CsIH6 (R-3m)

This crystal was built from CsIF6 (R-3) by replacing F by H.

The geometry is from HSE06 (VASP, 520 eV cutoff) under symmetry constraints. Values from r2SCAN (VASP) and the machine-learned potential PET-MAD-S 1.6 follow a separate relaxation.

Computing times, on virtual CPUs of a shared Intel Xeon server
Method | k-points | One run
HSE06 (VASP) | 3×3×3 | not given
r2SCAN (VASP) | 5×5×5 | not given
rSCAN (GPAW) | 5×5×5 | 86 s on 2 CPUs
MS1 (VASP) | 5×5×5 | not given
HSE06+BSE (VASP) | 5×5×5 | not given
PET-MAD-S 1.6 | n/a | under 1 s on 1 CPU
One run is the wall time to compute the 8-atom cell from scratch, at fixed geometry with those k-points, plus any analysis of its bands, orbitals and charges, which differs between methods. Semilocal runs correct the energies, forces and stresses of HSE06 (VASP) for a coarse k-mesh, and a single run's time leaves them out. The time of a method with +BSE in its name includes its semilocal bands and screening, but not the run whose gap it borrows.

Spin-orbit coupling is left out of the properties listed below, though the crystal holds I. The formation energy's elemental references include the I2 molecule. Optical values are for the mean permittivity over polarisations, from direct transitions, broadened by 0.1 eV or more, and lack excitons, local fields and phonons. They have a k-mesh of their own (10×10×10), which can leave them a few per cent off. For HSE06 they come from its own bands, often on a coarser mesh. The onset of absorption is not the band gap. In tests on known crystals, it was typically 23% too low in PBEsol and 8% too low in r2SCAN, but 9% too high with the hybrid HSE06. The HSE06 k-mesh is coarse, which can put its gap about 0.1 eV off.

The crystal is trigonal (R-3m). Its primitive cell in POSCAR format:
CsIH6
1.0
4.0373 2.3309 2.8622
-4.0373 2.3309 2.8622
0 -4.6618 2.8622
H I Cs
6 1 1
Direct
0.7437 0.7437 0.4303
0.2563 0.2563 0.5697
0.4303 0.7437 0.7437
0.5697 0.2563 0.2563
0.7437 0.4303 0.7437
0.2563 0.5697 0.2563
0.5 0.5 0.5
0 0 0

Band gap (eV): HSE06 gives 1.36, r2SCAN gives 1.08
Formation energy (eV/atom): HSE06 gives 0.744, r2SCAN gives 0.689, PET-MAD-S 1.6 gives 0.720
Volume per atom (Å³): HSE06 gives 20.20, r2SCAN gives 19.49, PET-MAD-S 1.6 gives 19.28
Onset of strong absorption (10 per μm), in eV: HSE06 gives 2.51, r2SCAN gives 2.15

In HSE06 the gap is indirect. LDA in the program Quantum ESPRESSO disagrees on the volume per atom, giving 16.59 Å³. Local-orbital PBEsol in the program SIESTA disagrees on the formation energy, giving 0.480 eV/atom.

At 0 K, PET-MAD-S 1.6 finds it unstable, with imaginary vibration at the zone centre (down to 118i cm⁻¹). In HSE06 it is unstable against its elements.